Relaxed structures: MgCr2O4

In MgCr2O4, one Cr atom in 8 was replaced by Ni, Cd or Pt. All runs used one cell of 28 atoms, in which the atoms and the lattice relaxed.

Ni substituting for Cr in MgCr2O4 (I41/amd), 1 in 8, spin-polarized, relaxed in PBEsol (VASP):
{"group": "P2/m", "cell": {"a": 5.912, "b": 5.908, "c": 8.131, "beta": 90.66}, "sites": [["Cr", "1d", 0.5, 0, 0], ["Cr", "1f", 0, 0.5, 0.5], ["Cr", "1h", 0.5, 0.5, 0.5], ["Cr", "4o", 0.254, 0.2497, 0.7499], ["Mg", "2m", 0.2451, 0, 0.3724], ["Mg", "2n", 0.2471, 0.5, 0.1231], ["Ni", "1a", 0, 0, 0], ["O", "2m", 0.0353, 0, 0.7576], ["O", "2m", 0.4778, 0, 0.7562], ["O", "2n", 0.0297, 0.5, 0.744], ["O", "2n", 0.4764, 0.5, 0.7418], ["O", "4o", 0.2496, 0.2767, 0.5055], ["O", "4o", 0.2599, 0.2261, 0.9895]]}

Cd substituting for Cr in MgCr2O4 (I41/amd), 1 in 8, spin-polarized, relaxed in PBEsol (VASP):
{"group": "P2/m", "cell": {"a": 5.989, "b": 5.946, "c": 8.257, "beta": 91.6}, "sites": [["Cd", "1a", 0, 0, 0], ["Cr", "1d", 0.5, 0, 0], ["Cr", "1f", 0, 0.5, 0.5], ["Cr", "1h", 0.5, 0.5, 0.5], ["Cr", "4o", 0.262, 0.251, 0.7435], ["Mg", "2m", 0.2422, 0, 0.3808], ["Mg", "2n", 0.2489, 0.5, 0.1231], ["O", "2m", 0.0534, 0, 0.7255], ["O", "2m", 0.4877, 0, 0.7553], ["O", "2n", 0.0329, 0.5, 0.7412], ["O", "2n", 0.4794, 0.5, 0.7366], ["O", "4o", 0.2525, 0.282, 0.5039], ["O", "4o", 0.2781, 0.2424, 0.9787]]}

Pt substituting for Cr in MgCr2O4 (I41/amd), 1 in 8, spin-polarized, relaxed in PBEsol (VASP):
{"group": "P2/m", "cell": {"a": 5.989, "b": 5.94, "c": 8.197, "beta": 91.47}, "sites": [["Cr", "1d", 0.5, 0, 0], ["Cr", "1f", 0, 0.5, 0.5], ["Cr", "1h", 0.5, 0.5, 0.5], ["Cr", "4o", 0.2616, 0.2527, 0.7455], ["Mg", "2m", 0.2468, 0, 0.374], ["Mg", "2n", 0.2435, 0.5, 0.127], ["O", "2m", 0.0403, 0, 0.7521], ["O", "2m", 0.4814, 0, 0.7556], ["O", "2n", 0.0343, 0.5, 0.7429], ["O", "2n", 0.4805, 0.5, 0.7391], ["O", "4o", 0.2497, 0.278, 0.5033], ["O", "4o", 0.27, 0.2359, 0.9854], ["Pt", "1a", 0, 0, 0]]}
